Relaxed structures: Co4SiGe

In Co4SiGe, every Co atom was replaced by Ni or Ru. Each began in the structure of Co4SiGe, and the atoms and the lattice relaxed within its symmetry.

Ru4SiGe (P-6m2), held on the lattice of Co4SiGe, relaxed in PBE (VASP):
{"group": "P-6m2", "cell": {"a": 3.944, "c": 4.953}, "sites": [["Ge", "1f", "2/3", "1/3", 0.5], ["Ru", "1b", 0, 0, 0.5], ["Ru", "1e", "2/3", "1/3", 0], ["Ru", "2h", "1/3", "2/3", 0.2475], ["Si", "1a", 0, 0, 0]]}
